Relaxed structures: TiRu

One point defect at a time was put into TiRu: Ti vacancy; Ru vacancy; Ti-on-Ru antisite. The perfect cell has 32 atoms. Its lattice was held, and the atoms relaxed.

A neutral Ti-on-Ru antisite in TiRu (Pm-3m), 32-atom cell, relaxed in PBE (VASP):
{"group": "Fm-3m", "cell": {"a": 12.319}, "sites": [["Ru", "4b", 0, 0, 0.5], ["Ru", "8c", 0.25, 0.25, 0.25], ["Ru", "24d", 0, 0.25, 0.25], ["Ru", "24e", 0, 0, 0.2501], ["Ti", "4a", 0, 0, 0], ["Ti", "32f", 0.1243, 0.1243, 0.3757], ["Ti", "32f", 0.1264, 0.1264, 0.1264]]}
